Orthorhombic MnZnGeO4 from first principles

The starting structure is Materials Project mp-1193910.

Method
VASP relaxed the atoms and the lattice in PBE+U, with PBE PAW potentials (O, Mn_pv, Zn, Ge_d), a 520 eV cutoff, Gaussian smearing of 0.05 eV, U = 3.9 eV on Mn d and 2×4×5 k-points along the computed cell's own vectors. r2SCAN was run once at that geometry, with no U, from the same starting spins. The spins are collinear and spin–orbit coupling is left out, so no moment has an orbital part. An atom's moment is the part within a sphere round it, so the atoms' moments needn't add up to the cell's. In a test, such moments on V to Ni lay typically 0.2 to 0.4 μB from measured ordered moments. In a test, a search of spin orders like the one below ended with antiparallel spins for three in four known antiferromagnets, and with parallel ones for seven in eight ferromagnets.

Computing times, on virtual CPUs of a shared Intel Xeon server
Method | k-points | Work | Runs | Total CPU time
PBE+U (VASP) | 2×4×5 | 1 cell of 28 atoms, relaxed | 6 | 4.4 h
r2SCAN (VASP) | 2×4×5 | 1 cell of 28 atoms, fixed geometry | 1 | 80 min
A total includes any relaxation, mostly from another method's geometry, and further runs for band edges, spin states, other properties or references, whose cells and meshes can differ.

The PBE+U formation energy is against the pure elements, each relaxed by the same method but with no U on Mn. It includes the fitted corrections of Wang et al. (2021) that the Materials Project uses: −0.687 eV for each O and −1.668 eV for each Mn. In a test on known compounds, such values lay typically 0.05 eV per atom from measured enthalpies, and over 0.18 in one case of ten. It doesn't show whether the crystal is stable against other compounds.

Structure
The crystal is orthorhombic (Pnma). Its 28-atom cell in POSCAR format:
MnZnGeO4
1.0
10.8557 0 0
0 6.2695 0
0 0 5.0369
O Mn Zn Ge
16 4 4 4
Direct
0.1605 0.5258 0.7307
0.6605 0.9742 0.7693
0.8395 0.0258 0.2693
0.3395 0.4742 0.2307
0.8395 0.4742 0.2693
0.3395 0.0258 0.2307
0.1605 0.9742 0.7307
0.6605 0.5258 0.7693
0.0899 0.75 0.2189
0.5899 0.75 0.2811
0.9101 0.25 0.7811
0.4101 0.25 0.7189
0.4428 0.75 0.7647
0.9428 0.75 0.7353
0.5572 0.25 0.2353
0.0572 0.25 0.2647
0.2765 0.75 0.0086
0.7765 0.75 0.4914
0.7235 0.25 0.9914
0.2235 0.25 0.5086
0 0.5 0
0.5 0 0.5
0 0 0
0.5 0.5 0.5
0.0911 0.75 0.569
0.5911 0.75 0.931
0.9089 0.25 0.431
0.4089 0.25 0.069

Spin moments in μB, in the same order of atoms:
PBE+U: 0.00 0.00 0.00 0.00 0.00 0.00 0.00 0.00 0.01 −0.01 0.01 −0.01 0.01 −0.01 0.01 −0.01 4.64 −4.64 4.64 −4.64 0.00 0.00 0.00 0.00 −0.01 0.01 −0.01 0.01
r2SCAN: −0.01 0.01 −0.01 0.01 −0.01 0.01 −0.01 0.01 0.02 −0.02 0.02 −0.02 0.02 −0.02 0.02 −0.02 4.57 −4.57 4.57 −4.57 0.00 0.00 0.00 0.00 −0.01 0.01 −0.01 0.01

Results
Net spin moment of the 28-atom cell: PBE+U gives 0.00 μB, r2SCAN gives 0.00 μB
Formation energy: PBE+U gives −2.007 eV/atom
Volume: PBE+U gives 12.24 Å³ per atom

In PBE+U the state given has antiparallel spins that cancel, and a gap at the computed k-points. Its spins started with sizes of 5 μB on Mn. The crystal was first relaxed from a start with parallel spins, and two other patterns of signs were then tried at that geometry. The lower lay 10 meV per atom of Mn below the first state, so it was relaxed in its turn and is the one given. The first had parallel spins, with a net moment of 20.00 μB for this cell. An order that wasn't tried may lie lower. The relaxation kept the symmetry of the atoms and their starting spins. Any distortions of under 0.02 Å were then averaged out.